Relaxed structures: SiS2

Sheets with different numbers of (100) layers were taken from layered SiS2, stacked as in the bulk. Each sheet stands free in vacuum, and its atoms and in-plane lattice relaxed.

A sheet of SiS2 (P21/c), 3 layers, relaxed in PBE+D3(BJ):
36
Lattice="5.8478 0 0 0 7.6505 0 0 0 28.026" pbc="T T F"
S 0.531 4.873 6.399
S 3.455 6.603 6.399
S 0.405 0.858 6.61
S 3.329 2.967 6.61
Si 2.517 4.862 7.211
Si 5.441 6.613 7.211
Si 0.612 1.037 8.736
Si 3.536 2.788 8.736
S 2.724 4.683 9.338
S 5.648 6.793 9.338
S 2.602 1.043 9.539
S 5.526 2.782 9.539
S 4.762 4.867 12.458
S 1.838 6.609 12.458
S 4.645 0.852 12.644
S 1.721 2.973 12.644
Si 0.905 4.861 13.257
Si 3.829 6.614 13.257
Si 4.862 1.036 14.769
Si 1.938 2.789 14.769
S 1.122 4.678 15.382
S 4.046 6.798 15.382
S 1.005 1.041 15.568
S 3.929 2.784 15.568
S 3.166 4.869 18.487
S 0.242 6.607 18.487
S 3.044 0.857 18.688
S 0.12 2.968 18.688
Si 5.155 4.862 19.29
Si 2.231 6.614 19.29
Si 3.25 1.037 20.815
Si 0.326 2.788 20.815
S 5.362 4.683 21.416
S 2.438 6.792 21.416
S 5.236 1.047 21.627
S 2.312 2.778 21.627
